Relaxed structures: Cu2HgSiS4

In Cu2HgSiS4, one Si atom in 4 was replaced by Cr, As or Nb. All runs used one cell of 32 atoms, in which the atoms and the lattice relaxed.

Cu2HgSiS4 (Pmn21), relaxed in LC-ωPBE:
{"group": "Pmn2_1", "cell": {"a": 7.533, "b": 6.428, "c": 6.22}, "sites": [["Cu", "4b", 0.2484, 0.8254, 0.0026], ["Hg", "2a", 0, 0.653, 0.5031], ["S", "2a", 0, 0.2957, 0.3354], ["S", "2a", 0, 0.6378, 0.9042], ["S", "4b", 0.2245, 0.1624, 0.87], ["Si", "2a", 0, 0.3198, 0.9956]]}

Cr substituting for Si in Cu2HgSiS4 (Pmn21), 1 in 4, spin-polarized, relaxed in r2SCAN:
32
Lattice="0 6.4578 -6.2697 0 -6.4637 -6.2758 -7.6237 0.0029 6.2727" pbc="T T T"
S 0 1.825 -10.377
Hg 0 -2.203 -9.35
Cu -1.896 1.135 -9.358
S -3.782 -1.889 -7.302
S -1.702 1.06 -7.085
S 0 -2.24 -6.835
S 0 4.166 -6.794
Cr 0 -4.405 -6.31
Cu -5.683 -1.118 -6.293
Cu -1.869 -1.088 -6.278
Si 0 2.08 -6.265
Hg -3.886 2.205 -6.247
S 0 1.882 -4.129
S -2.103 -1.051 -3.987
S -5.499 -1.012 -3.996
S -2.125 5.449 -3.993
S -3.806 -4.146 -3.702
S -3.818 2.315 -3.699
Si -3.816 -2.057 -3.172
Si -3.808 4.404 -3.169
Hg 0 -2.314 -3.074
Cu -5.728 1.138 -3.086
Cu -1.94 1.092 -3.144
S -3.842 -1.886 -1.029
S -5.893 -5.488 -0.899
S -1.731 0.973 -0.896
S -5.922 1.063 -0.813
Cu -5.754 -1.085 -0.005
Cu -1.941 -1.115 -0.02
Hg -3.737 2.208 0.026
S -5.521 -1.048 2.286
Cu -5.683 1.095 3.129

Cr substituting for Si in Cu2HgSiS4 (Pmn21), 1 in 4, spin-polarized, relaxed in PBEsol:
32
Lattice="0 6.4007 -6.2147 0 -6.4061 -6.2203 -7.5494 0.0027 6.2175" pbc="T T T"
S 0 1.8 -10.306
Hg 0 -2.189 -9.269
Cu -1.879 1.128 -9.281
S -3.744 -1.86 -7.213
S -1.698 1.035 -7.035
S 0 -2.231 -6.772
S 0 4.157 -6.736
Cr 0 -4.368 -6.264
Cu -5.631 -1.106 -6.231
Cu -1.849 -1.079 -6.218
Si 0 2.066 -6.207
Hg -3.84 2.198 -6.199
S 0 1.859 -4.066
S -5.464 -0.984 -3.966
S -2.06 -1.033 -3.957
S -2.086 5.419 -3.963
S -3.768 -4.136 -3.675
S -3.781 2.267 -3.672
Si -3.779 -2.041 -3.146
Cu -5.671 1.13 -3.063
Cu -1.924 1.08 -3.117
Si -3.771 4.362 -3.143
Hg 0 -2.314 -3.042
S -3.805 -1.858 -0.996
S -5.841 -5.436 -0.888
S -1.709 0.968 -0.885
S -5.852 1.037 -0.817
Cu -5.7 -1.076 0
Cu -1.918 -1.103 -0.013
Hg -3.709 2.201 0.018
S -5.489 -1.03 2.26
Cu -5.625 1.083 3.101

Cr substituting for Si in Cu2HgSiS4 (Pmn21), 1 in 4, spin-polarized, relaxed in HSE06:
32
Lattice="0 6.5266 -6.2967 0 -6.527 -6.297 -7.6436 0.0002 6.2968" pbc="T T T"
S 0 1.886 -10.435
Hg 0 -2.242 -9.418
Cu -1.912 1.15 -9.4
S -3.796 -1.93 -7.341
S -1.702 1.081 -7.094
S 0 -2.302 -6.893
S 0 4.176 -6.857
Cr 0 -4.447 -6.336
Cu -5.706 -1.135 -6.305
Cu -1.877 -1.106 -6.296
Si 0 2.107 -6.296
Hg -3.857 2.26 -6.287
S 0 1.93 -4.162
S -2.109 -1.076 -3.973
S -5.516 -1.043 -3.98
S -2.128 5.483 -3.98
S -3.816 -4.158 -3.743
S -3.827 2.369 -3.743
Si -3.825 -2.087 -3.182
Cu -1.944 1.113 -3.151
Si -3.819 4.44 -3.182
Hg 0 -2.324 -3.107
Cu -5.732 1.15 -3.103
S -3.847 -1.93 -1.044
S -5.894 -5.516 -0.86
S -1.75 1.01 -0.86
S -5.941 1.081 -0.797
Cu -5.767 -1.106 0.001
Cu -1.937 -1.135 -0.009
Hg -3.786 2.26 0.009
S -5.534 -1.076 2.324
Cu -5.699 1.113 3.146

Cr substituting for Si in Cu2HgSiS4 (Pmn21), 1 in 4, spin-polarized, relaxed in LC-ωPBE:
32
Lattice="0 6.4374 -6.2301 0 -6.4352 -6.2279 -7.5424 -0.0011 6.229" pbc="T T T"
S 0 1.885 -10.328
Hg 0 -2.199 -9.332
Cu -1.896 1.133 -9.298
S -3.754 -1.913 -7.259
S -1.69 1.061 -7.022
S 0 -2.279 -6.84
S 0 4.116 -6.806
Cr 0 -4.383 -6.267
Cu -5.643 -1.129 -6.222
Cu -1.867 -1.102 -6.215
Si 0 2.071 -6.237
Hg -3.782 2.229 -6.211
S 0 1.916 -4.121
S -2.071 -1.06 -3.927
S -5.455 -1.033 -3.932
S -2.088 5.403 -3.933
S -3.766 -4.103 -3.716
S -3.776 2.333 -3.718
Hg 0 -2.254 -3.073
Si -3.772 -2.058 -3.147
Cu -5.646 1.132 -3.069
Cu -1.914 1.109 -3.116
Si -3.77 4.378 -3.148
S -3.789 -1.915 -1.03
S -5.808 -5.426 -0.84
S -1.734 1.01 -0.841
S -5.852 1.06 -0.793
Cu -5.676 -1.103 0.014
Cu -1.9 -1.13 0.007
Hg -3.761 2.228 0.018
S -5.471 -1.061 2.302
Cu -5.628 1.108 3.113

As substituting for Si in Cu2HgSiS4 (Pmn21), 1 in 4, relaxed in r2SCAN:
32
Lattice="0 6.5502 -6.316 0 -6.5015 -6.2656 -7.6363 -0.0244 6.2908" pbc="T T T"
S 0 1.802 -10.259
Hg 0 -2.203 -9.411
Cu -1.954 1.153 -9.365
S -3.794 -1.878 -7.322
S -1.737 1.135 -7.091
S 0 -1.98 -6.934
S 0 4.216 -6.852
As 0 -4.37 -6.293
Cu -5.707 -1.147 -6.297
Cu -1.909 -1.023 -6.292
Si 0 2.132 -6.308
Hg -3.918 2.306 -6.264
S 0 1.928 -4.163
S -2.099 -1.062 -3.99
S -5.482 -1.021 -4.005
S -2.154 5.505 -4.03
S -3.822 -4.174 -3.693
S -3.814 2.351 -3.718
Si -3.815 -2.078 -3.177
Cu -1.923 1.103 -3.168
Si -3.821 4.448 -3.202
Hg 0 -2.343 -3.118
Cu -5.682 1.128 -3.075
S -3.843 -1.902 -1.031
S -5.859 -5.615 -0.893
S -1.777 0.911 -0.919
S -5.899 1.111 -0.801
Cu -1.929 -1.171 -0.007
Cu -5.727 -1.047 -0.001
Hg -3.718 2.282 0.026
S -5.537 -1.086 2.301
Cu -5.713 1.079 3.123

As substituting for Si in Cu2HgSiS4 (Pmn21), 1 in 4, relaxed in PBEsol:
32
Lattice="0 6.4837 -6.2617 0 -6.4448 -6.2214 -7.5732 -0.0194 6.2416" pbc="T T T"
S 0 1.79 -10.159
Hg 0 -2.198 -9.359
Cu -1.943 1.132 -9.295
S -3.768 -1.855 -7.242
S -1.736 1.094 -7.045
S 0 -1.983 -6.884
S 0 4.199 -6.799
Si 0 2.106 -6.262
As 0 -4.32 -6.247
Cu -5.667 -1.132 -6.242
Cu -1.899 -1.034 -6.236
Hg -3.871 2.286 -6.217
S 0 1.894 -4.111
S -5.458 -1 -3.978
S -2.067 -1.039 -3.967
S -2.115 5.464 -3.998
S -3.789 -4.165 -3.672
S -3.784 2.299 -3.692
Si -3.783 -2.064 -3.153
Si -3.79 4.4 -3.173
Hg 0 -2.313 -3.088
Cu -5.63 1.113 -3.053
Cu -1.911 1.093 -3.148
S -3.805 -1.874 -1.001
S -5.793 -5.56 -0.899
S -1.78 0.905 -0.919
S -5.837 1.075 -0.803
Cu -1.907 -1.152 -0.001
Cu -5.675 -1.054 0.005
Hg -3.702 2.267 0.024
S -5.506 -1.058 2.274
Cu -5.662 1.074 3.094

Nb substituting for Si in Cu2HgSiS4 (Pmn21), 1 in 4, spin-polarized, relaxed in r2SCAN:
32
Lattice="0 6.4728 -6.3028 0 -6.4765 -6.3067 -7.6956 0.0019 6.3048" pbc="T T T"
S 0 1.809 -10.331
Hg 0 -2.15 -9.457
Cu -1.955 1.12 -9.383
S -3.805 -1.884 -7.35
S -1.698 1.068 -7.11
S 0 -2.192 -6.921
S 0 4.182 -6.798
Nb 0 -4.468 -6.359
Cu -5.724 -1.15 -6.322
Cu -1.905 -1.08 -6.305
Si 0 2.084 -6.286
Hg -3.844 2.237 -6.255
S 0 1.893 -4.143
S -2.118 -1.074 -4.011
S -5.517 -1.005 -4.025
S -2.179 5.47 -4.023
S -3.839 -4.151 -3.709
S -3.857 2.323 -3.707
Si -3.845 -2.059 -3.187
Cu -1.964 1.087 -3.211
Si -3.851 4.415 -3.185
Hg 0 -2.29 -3.059
Cu -5.74 1.122 -3.078
S -3.89 -1.882 -1.045
S -5.817 -5.518 -0.933
S -1.878 0.957 -0.931
S -5.998 1.07 -0.806
Cu -5.791 -1.078 0
Cu -1.972 -1.148 -0.017
Hg -3.852 2.239 0.05
S -5.578 -1.072 2.293
Cu -5.732 1.089 3.094

Nb substituting for Si in Cu2HgSiS4 (Pmn21), 1 in 4, spin-polarized, relaxed in PBEsol:
32
Lattice="0 6.4162 -6.2487 0 -6.4229 -6.2557 -7.632 0.0034 6.2522" pbc="T T T"
S 0 1.786 -10.244
Hg 0 -2.149 -9.383
Cu -1.94 1.112 -9.307
S -3.777 -1.856 -7.263
S -1.699 1.042 -7.061
S 0 -2.174 -6.855
S 0 4.169 -6.739
Nb 0 -4.437 -6.31
Cu -5.682 -1.141 -6.261
Cu -1.888 -1.074 -6.251
Si 0 2.064 -6.234
Hg -3.814 2.228 -6.209
S 0 1.863 -4.085
S -2.083 -1.056 -3.987
S -5.49 -0.98 -3.994
S -2.142 5.44 -3.991
S -3.807 -4.142 -3.682
S -3.825 2.278 -3.678
Si -3.814 -2.043 -3.161
Cu -1.952 1.076 -3.191
Si -3.818 4.377 -3.158
Cu -5.692 1.116 -3.055
Hg 0 -2.271 -3.031
S -3.855 -1.853 -1.011
S -5.771 -5.48 -0.936
S -1.861 0.94 -0.933
S -5.933 1.045 -0.809
Cu -5.744 -1.071 0.001
Cu -1.95 -1.137 -0.008
Hg -3.818 2.231 0.043
S -5.549 -1.053 2.266
Cu -5.68 1.079 3.062

Nb substituting for Si in Cu2HgSiS4 (Pmn21), 1 in 4, spin-polarized, relaxed in HSE06:
32
Lattice="0 6.5459 -6.3292 0 -6.5463 -6.3296 -7.7082 0.0002 6.3294" pbc="T T T"
S 0 1.871 -10.385
Hg 0 -2.199 -9.513
Cu -1.966 1.126 -9.419
S -3.814 -1.931 -7.39
S -1.701 1.096 -7.112
S 0 -2.25 -6.989
S 0 4.199 -6.865
Nb 0 -4.512 -6.387
Cu -5.74 -1.167 -6.34
Cu -1.908 -1.096 -6.321
Si 0 2.12 -6.316
Hg -3.823 2.295 -6.299
S 0 1.951 -4.176
S -2.121 -1.1 -3.994
S -5.534 -1.042 -4.011
S -2.174 5.504 -4.011
S -3.844 -4.167 -3.757
S -3.864 2.379 -3.757
Si -3.851 -2.093 -3.2
Cu -1.967 1.107 -3.219
Si -3.857 4.453 -3.2
Hg 0 -2.326 -3.097
Cu -5.742 1.127 -3.089
S -3.895 -1.931 -1.061
S -5.808 -5.55 -0.896
S -1.9 0.996 -0.896
S -6.007 1.096 -0.783
Cu -1.969 -1.167 -0.01
Cu -5.8 -1.095 0.009
Hg -3.886 2.295 0.031
S -5.587 -1.1 2.335
Cu -5.741 1.107 3.111

Nb substituting for Si in Cu2HgSiS4 (Pmn21), 1 in 4, spin-polarized, relaxed in LC-ωPBE:
32
Lattice="0 6.4649 -6.2637 0 -6.4608 -6.2595 -7.6066 -0.0021 6.2616" pbc="T T T"
S 0 1.878 -10.258
Hg 0 -2.153 -9.417
Cu -1.947 1.109 -9.315
S -3.766 -1.92 -7.307
S -1.69 1.079 -7.036
S 0 -2.21 -6.941
S 0 4.145 -6.823
Nb 0 -4.467 -6.326
Cu -5.677 -1.158 -6.264
Si 0 2.09 -6.259
Cu -1.893 -1.092 -6.238
Hg -3.744 2.273 -6.219
S 0 1.947 -4.137
S -5.473 -1.036 -3.966
S -2.133 5.427 -3.968
S -2.085 -1.083 -3.947
S -3.791 -4.116 -3.73
S -3.816 2.347 -3.732
Si -3.8 -2.068 -3.164
Cu -1.933 1.107 -3.181
Si -3.807 4.395 -3.166
Hg 0 -2.261 -3.076
Cu -5.66 1.107 -3.053
S -3.84 -1.922 -1.046
S -5.691 -5.477 -0.882
S -1.915 0.986 -0.884
S -5.917 1.077 -0.775
Cu -1.93 -1.16 -0.002
Cu -5.713 -1.094 0.024
Hg -3.863 2.271 0.043
S -5.521 -1.085 2.315
Cu -5.674 1.105 3.081
